Relaxed structures: InN

In InN, every In atom was replaced by B, Sc, Ti or Ga. Each began in the structure of InN, and the atoms and the lattice relaxed within its symmetry.

ScN (Fm-3m), held on the lattice of InN, relaxed in PBEsol (Quantum ESPRESSO):
{"group": "Fm-3m", "cell": {"a": 4.64}, "sites": [["N", "4a", 0, 0, 0], ["Sc", "4b", 0, 0, 0.5]]}
